Orthorhombic Ca3MgZn3 from first principles

This crystal was built from Ca3Zn4 (Immm) by replacing 25% of the Zn by Cd in an ordered pattern, then replacing Cd by Mg.

Method
The geometry is from r2SCAN (our DFT code, 500 eV cutoff) under symmetry constraints. Values from the hybrid HSE06 (our DFT code), PBEsol (our DFT code) and the machine-learned potential PET-OMAD-S follow a separate relaxation.

Computing times, on virtual CPUs of a shared AMD EPYC server
Method | k-points | One run
r2SCAN (our DFT code) | 9×9×9 | 2.8 min on 1 CPU
r2SCAN (VASP) | 9×9×9 | not given
PBEsol (our DFT code) | 9×9×9 | 1.7 min on 1 CPU
r2SCAN+SOC (our DFT code) | 9×9×9 | 4.7 min on 2 CPUs
HSE06 (our DFT code) | 7×7×7 | 91 s on 8 CPUs
HISS (our DFT code) | 7×7×7 | 89 s on 8 CPUs
PET-OMAD-S | n/a | under 1 s on 1 CPU
One run is the wall time to compute the 7-atom cell from scratch, at fixed geometry with those k-points, plus any analysis of its bands, orbitals and charges, which differs between methods.

HSE06 tends to make a metal's bands too wide and its moments too large, so a GGA is often nearer to measurement. The density of states is a broadened average over interpolated bands, and can be 20% or more from the value at the Fermi level itself.

Structure
The crystal is orthorhombic (Imm2). Its primitive cell in extended XYZ format, in Å:
7
Lattice="-4.0247 0 0 0 4.463 0 2.0124 -2.2315 -10.1064" pbc="T T T"
Ca -2.012 2.231 -9.823
Ca 0 2.231 -3.976
Ca -2.012 0 -6.347
Mg -2.012 2.231 -1.308
Zn 0 0 -8.665
Zn 0 2.231 -7.362
Zn -2.012 0 -2.945

Stability
At 0 K, PET-OMAD-S finds it unstable, with imaginary vibration in a supercell of 28 atoms (down to 31i cm⁻¹).

Properties
Formation energy (eV/atom): r2SCAN gives −0.181, HSE06 gives −0.155, PBEsol gives −0.159, PET-OMAD-S gives −0.166
Volume per atom (Å³): r2SCAN gives 25.93, HSE06 gives 26.89, PBEsol gives 25.07, PET-OMAD-S gives 24.97
Bulk modulus (GPa): PET-OMAD-S gives 32
Density of states at E_F (states/eV per atom): r2SCAN gives 0.66, HSE06 gives 0.57, PBEsol gives 0.72

It has no band gap in r2SCAN, and the states at the Fermi level are mainly Zn p and Ca d. It has none in HSE06 or HISS either.